Relaxed structures: ZrTa2SiC4

In ZrTa2SiC4, every Zr atom was replaced by Ti, V or Hf. Each began in the structure of ZrTa2SiC4, and the atoms and the lattice relaxed within its symmetry.

TiTa2SiC4 (R3m), unstable to distortion according to a learned potential, relaxed in PBEsol (Quantum ESPRESSO):
{"group": "R3m", "cell": {"a": 3.055, "c": 30.058}, "sites": [["C", "3a", 0, 0, 0.12], ["C", "3a", 0, 0, 0.3793], ["C", "3a", 0, 0, 0.6282], ["C", "3a", 0, 0, 0.8744], ["Si", "3a", 0, 0, 0.7468], ["Ta", "3a", 0, 0, 0.251], ["Ta", "3a", 0, 0, 0.4992], ["Ti", "3a", 0, 0, 0.0011]]}

VTa2SiC4 (R3m), unstable to distortion according to a learned potential, relaxed in PBEsol (Quantum ESPRESSO):
{"group": "R3m", "cell": {"a": 3.012, "c": 30.107}, "sites": [["C", "3a", 0, 0, 0.1186], ["C", "3a", 0, 0, 0.3776], ["C", "3a", 0, 0, 0.63], ["C", "3a", 0, 0, 0.8755], ["Si", "3a", 0, 0, 0.7468], ["Ta", "3a", 0, 0, 0.2527], ["Ta", "3a", 0, 0, 0.4989], ["V", "3a", 0, 0, 0.9998]]}

HfTa2SiC4 (R3m), unstable to distortion according to a learned potential, relaxed in PBEsol (Quantum ESPRESSO) (doubtful: two programs disagree under PBEsol):
{"group": "R3m", "cell": {"a": 3.112, "c": 30.523}, "sites": [["C", "3a", 0, 0, 0.1214], ["C", "3a", 0, 0, 0.3822], ["C", "3a", 0, 0, 0.6245], ["C", "3a", 0, 0, 0.8732], ["Hf", "3a", 0, 0, 0.0015], ["Si", "3a", 0, 0, 0.7491], ["Ta", "3a", 0, 0, 0.2486], ["Ta", "3a", 0, 0, 0.4995]]}

VTa2SiC4 (R3m), held on the lattice of ZrTa2SiC4, relaxed in r2SCAN (VASP):
{"group": "R3m", "cell": {"a": 3.141, "c": 30.807}, "sites": [["C", "3a", 0, 0, 0.1246], ["C", "3a", 0, 0, 0.371], ["C", "3a", 0, 0, 0.6199], ["C", "3a", 0, 0, 0.877], ["Si", "3a", 0, 0, 0.2559], ["Ta", "3a", 0, 0, 0.501], ["Ta", "3a", 0, 0, 0.7474], ["V", "3a", 0, 0, 0.0032]]}

VTa2SiC4 (R3m), held on the lattice of ZrTa2SiC4, relaxed in PBEsol (Quantum ESPRESSO):
{"group": "R3m", "cell": {"a": 3.121, "c": 30.629}, "sites": [["C", "3a", 0, 0, 0.1213], ["C", "3a", 0, 0, 0.3783], ["C", "3a", 0, 0, 0.6291], ["C", "3a", 0, 0, 0.8756], ["Si", "3a", 0, 0, 0.7457], ["Ta", "3a", 0, 0, 0.2525], ["Ta", "3a", 0, 0, 0.4996], ["V", "3a", 0, 0, 0.9979]]}
